Relaxed structures: PtPdSi

In PtPdSi, one Si atom in 8 was replaced by Ga or In. All runs used one cell of 24 atoms, in which the atoms and the lattice relaxed.

PtPdSi (P4/nmm), relaxed in MS-B86bl (VASP):
{"group": "P4/nmm", "origin": 2, "cell": {"a": 3.78, "c": 6.221}, "sites": [["Pd", "2c", 0.25, 0.25, 0.3776], ["Pt", "2a", 0.25, 0.75, 0], ["Si", "2c", 0.25, 0.25, 0.7462]]}

PtPdSi (P4/nmm), relaxed in r2SCAN+SOC (our DFT code):
{"group": "P4/nmm", "origin": 2, "cell": {"a": 3.814, "c": 6.199}, "sites": [["Pd", "2c", 0.25, 0.25, 0.619], ["Pt", "2a", 0.25, 0.75, 0], ["Si", "2c", 0.25, 0.25, 0.2503]]}

PtPdSi (P4/nmm), relaxed in HSEsol (our DFT code):
{"group": "P4/nmm", "origin": 2, "cell": {"a": 3.767, "c": 6.159}, "sites": [["Pd", "2c", 0.25, 0.25, 0.6203], ["Pt", "2a", 0.25, 0.75, 0], ["Si", "2c", 0.25, 0.25, 0.2521]]}

Ga substituting for Si in PtPdSi (P4/nmm), 1 in 8, relaxed in r2SCAN (our DFT code):
{"group": "I4mm", "cell": {"a": 7.615, "c": 12.508}, "sites": [["Ga", "2a", 0, 0, 0.369], ["Pd", "2a", 0, 0, 0.1785], ["Pd", "2a", 0, 0, 0.6904], ["Pd", "4b", 0, 0.5, 0.1936], ["Pd", "8c", 0.2483, 0.2483, 0.8087], ["Pt", "8d", 0, 0.2497, 0.997], ["Pt", "8d", 0, 0.2518, 0.5061], ["Si", "2a", 0, 0, 0.8726], ["Si", "4b", 0, 0.5, 0.3768], ["Si", "8c", 0.2471, 0.2471, 0.1254]]}

Ga substituting for Si in PtPdSi (P4/nmm), 1 in 8, relaxed in PBEsol (our DFT code):
{"group": "I4mm", "cell": {"a": 7.553, "c": 12.481}, "sites": [["Ga", "2a", 0, 0, 0.3679], ["Pd", "2a", 0, 0, 0.1775], ["Pd", "2a", 0, 0, 0.6884], ["Pd", "4b", 0, 0.5, 0.1915], ["Pd", "8c", 0.2476, 0.2476, 0.8106], ["Pt", "8d", 0, 0.2498, 0.9969], ["Pt", "8d", 0, 0.2516, 0.506], ["Si", "2a", 0, 0, 0.871], ["Si", "4b", 0, 0.5, 0.375], ["Si", "8c", 0.247, 0.247, 0.127]]}

Ga substituting for Si in PtPdSi (P4/nmm), 1 in 8, relaxed in MS-B86bl (VASP):
{"group": "I4mm", "cell": {"a": 7.551, "c": 12.527}, "sites": [["Ga", "2a", 0, 0, 0.3674], ["Pd", "2a", 0, 0, 0.1775], ["Pd", "2a", 0, 0, 0.6886], ["Pd", "4b", 0, 0.5, 0.1918], ["Pd", "8c", 0.2463, 0.2463, 0.8103], ["Pt", "8d", 0, 0.2498, 0.9974], ["Pt", "8d", 0, 0.2515, 0.5057], ["Si", "2a", 0, 0, 0.8714], ["Si", "4b", 0, 0.5, 0.3753], ["Si", "8c", 0.2473, 0.2473, 0.1269]]}

Ga substituting for Si in PtPdSi (P4/nmm), 1 in 8, relaxed in r2SCAN+SOC (our DFT code):
{"group": "I4mm", "cell": {"a": 7.608, "c": 12.508}, "sites": [["Ga", "2a", 0, 0, 0.3689], ["Pd", "2a", 0, 0, 0.1784], ["Pd", "2a", 0, 0, 0.6903], ["Pd", "4b", 0, 0.5, 0.1935], ["Pd", "8c", 0.2483, 0.2483, 0.8087], ["Pt", "8d", 0, 0.2497, 0.997], ["Pt", "8d", 0, 0.2517, 0.5061], ["Si", "2a", 0, 0, 0.8726], ["Si", "4b", 0, 0.5, 0.3767], ["Si", "8c", 0.2471, 0.2471, 0.1255]]}

Ga substituting for Si in PtPdSi (P4/nmm), 1 in 8, relaxed in HSE06 (our DFT code):
{"group": "I4mm", "cell": {"a": 7.584, "c": 12.499}, "sites": [["Ga", "2a", 0, 0, 0.3688], ["Pd", "2a", 0, 0, 0.1781], ["Pd", "2a", 0, 0, 0.6905], ["Pd", "4b", 0, 0.5, 0.1936], ["Pd", "8c", 0.2481, 0.2481, 0.8087], ["Pt", "8d", 0, 0.2497, 0.997], ["Pt", "8d", 0, 0.252, 0.5063], ["Si", "2a", 0, 0, 0.8726], ["Si", "4b", 0, 0.5, 0.3767], ["Si", "8c", 0.2471, 0.2471, 0.1255]]}

Ga substituting for Si in PtPdSi (P4/nmm), 1 in 8, relaxed in HSEsol (our DFT code):
{"group": "I4mm", "cell": {"a": 7.52, "c": 12.413}, "sites": [["Ga", "2a", 0, 0, 0.3684], ["Pd", "2a", 0, 0, 0.1781], ["Pd", "2a", 0, 0, 0.6896], ["Pd", "4b", 0, 0.5, 0.1924], ["Pd", "8c", 0.248, 0.248, 0.8096], ["Pt", "8d", 0, 0.2497, 0.9971], ["Pt", "8d", 0, 0.2518, 0.5059], ["Si", "2a", 0, 0, 0.8719], ["Si", "4b", 0, 0.5, 0.3758], ["Si", "8c", 0.2472, 0.2472, 0.1263]]}

In substituting for Si in PtPdSi (P4/nmm), 1 in 8, relaxed in r2SCAN (our DFT code):
{"group": "I4mm", "cell": {"a": 7.631, "c": 12.685}, "sites": [["In", "2a", 0, 0, 0.364], ["Pd", "2a", 0, 0, 0.1656], ["Pd", "2a", 0, 0, 0.6898], ["Pd", "4b", 0, 0.5, 0.1974], ["Pd", "8c", 0.2402, 0.2402, 0.8065], ["Pt", "8d", 0, 0.2499, 0.9931], ["Pt", "8d", 0, 0.2547, 0.5146], ["Si", "2a", 0, 0, 0.8701], ["Si", "4b", 0, 0.5, 0.3787], ["Si", "8c", 0.2428, 0.2428, 0.1254]]}

In substituting for Si in PtPdSi (P4/nmm), 1 in 8, relaxed in PBEsol (our DFT code):
{"group": "I4mm", "cell": {"a": 7.568, "c": 12.652}, "sites": [["In", "2a", 0, 0, 0.3632], ["Pd", "2a", 0, 0, 0.1651], ["Pd", "2a", 0, 0, 0.6882], ["Pd", "4b", 0, 0.5, 0.1948], ["Pd", "8c", 0.2395, 0.2395, 0.8084], ["Pt", "8d", 0, 0.2501, 0.9931], ["Pt", "8d", 0, 0.2543, 0.5144], ["Si", "2a", 0, 0, 0.8688], ["Si", "4b", 0, 0.5, 0.3767], ["Si", "8c", 0.2428, 0.2428, 0.127]]}

In substituting for Si in PtPdSi (P4/nmm), 1 in 8, relaxed in MS-B86bl (VASP):
{"group": "I4mm", "cell": {"a": 7.567, "c": 12.701}, "sites": [["In", "2a", 0, 0, 0.3635], ["Pd", "2a", 0, 0, 0.1652], ["Pd", "2a", 0, 0, 0.688], ["Pd", "4b", 0, 0.5, 0.195], ["Pd", "8c", 0.2384, 0.2384, 0.8081], ["Pt", "8d", 0, 0.2499, 0.9935], ["Pt", "8d", 0, 0.2545, 0.5142], ["Si", "2a", 0, 0, 0.8689], ["Si", "4b", 0, 0.5, 0.3769], ["Si", "8c", 0.2429, 0.2429, 0.1268]]}

In substituting for Si in PtPdSi (P4/nmm), 1 in 8, relaxed in r2SCAN+SOC (our DFT code):
{"group": "I4mm", "cell": {"a": 7.624, "c": 12.685}, "sites": [["In", "2a", 0, 0, 0.3639], ["Pd", "2a", 0, 0, 0.1656], ["Pd", "2a", 0, 0, 0.6898], ["Pd", "4b", 0, 0.5, 0.1973], ["Pd", "8c", 0.2402, 0.2402, 0.8065], ["Pt", "8d", 0, 0.2499, 0.9932], ["Pt", "8d", 0, 0.2546, 0.5145], ["Si", "2a", 0, 0, 0.8701], ["Si", "4b", 0, 0.5, 0.3787], ["Si", "8c", 0.2429, 0.2429, 0.1254]]}

In substituting for Si in PtPdSi (P4/nmm), 1 in 8, relaxed in HSE06 (our DFT code):
{"group": "I4mm", "cell": {"a": 7.601, "c": 12.67}, "sites": [["In", "2a", 0, 0, 0.3641], ["Pd", "2a", 0, 0, 0.166], ["Pd", "2a", 0, 0, 0.6902], ["Pd", "4b", 0, 0.5, 0.197], ["Pd", "8c", 0.2406, 0.2406, 0.8066], ["Pt", "8d", 0, 0.2498, 0.9933], ["Pt", "8d", 0, 0.2548, 0.5144], ["Si", "2a", 0, 0, 0.8701], ["Si", "4b", 0, 0.5, 0.3785], ["Si", "8c", 0.2431, 0.2431, 0.1254]]}

In substituting for Si in PtPdSi (P4/nmm), 1 in 8, relaxed in HSEsol (our DFT code):
{"group": "I4mm", "cell": {"a": 7.534, "c": 12.587}, "sites": [["In", "2a", 0, 0, 0.3637], ["Pd", "2a", 0, 0, 0.1658], ["Pd", "2a", 0, 0, 0.6894], ["Pd", "4b", 0, 0.5, 0.1959], ["Pd", "8c", 0.2403, 0.2403, 0.8075], ["Pt", "8d", 0, 0.2499, 0.9934], ["Pt", "8d", 0, 0.2546, 0.514], ["Si", "2a", 0, 0, 0.8696], ["Si", "4b", 0, 0.5, 0.3775], ["Si", "8c", 0.2433, 0.2433, 0.1263]]}
